Relaxed structures: ScAgO2

In ScAgO2, every Ag atom was replaced by Cu or Au. Each began in the structure of ScAgO2, and the atoms and the lattice relaxed within its symmetry.

ScAgO2 (P63/mmc), relaxed in LDA (GPAW):
{"group": "P6_3/mmc", "cell": {"a": 3.151, "c": 12.124}, "sites": [["Ag", "2c", "1/3", "2/3", 0.25], ["O", "4f", "1/3", "2/3", 0.0834], ["Sc", "2a", 0, 0, 0]]}

ScAuO2 (P63/mmc), relaxed in PBEsol (VASP):
{"group": "P6_3/mmc", "cell": {"a": 3.221, "c": 12.103}, "sites": [["Au", "2c", "1/3", "2/3", 0.25], ["O", "4f", "1/3", "2/3", 0.0824], ["Sc", "2a", 0, 0, 0]]}

ScAuO2 (P63/mmc), relaxed in LDA (GPAW):
{"group": "P6_3/mmc", "cell": {"a": 3.171, "c": 12.108}, "sites": [["Au", "2c", "1/3", "2/3", 0.25], ["O", "4f", "1/3", "2/3", 0.0818], ["Sc", "2a", 0, 0, 0]]}

ScAuO2 (P63/mmc), held on the lattice of ScAgO2, relaxed in PBEsol (VASP):
{"group": "P6_3/mmc", "cell": {"a": 3.196, "c": 12.276}, "sites": [["Au", "2c", "1/3", "2/3", 0.25], ["O", "4f", "1/3", "2/3", 0.0833], ["Sc", "2a", 0, 0, 0]]}

ScAuO2 (P63/mmc), held on the lattice of ScAgO2, relaxed in LDA (GPAW):
{"group": "P6_3/mmc", "cell": {"a": 3.151, "c": 12.123}, "sites": [["Au", "2c", "1/3", "2/3", 0.25], ["O", "4f", "1/3", "2/3", 0.0822], ["Sc", "2a", 0, 0, 0]]}
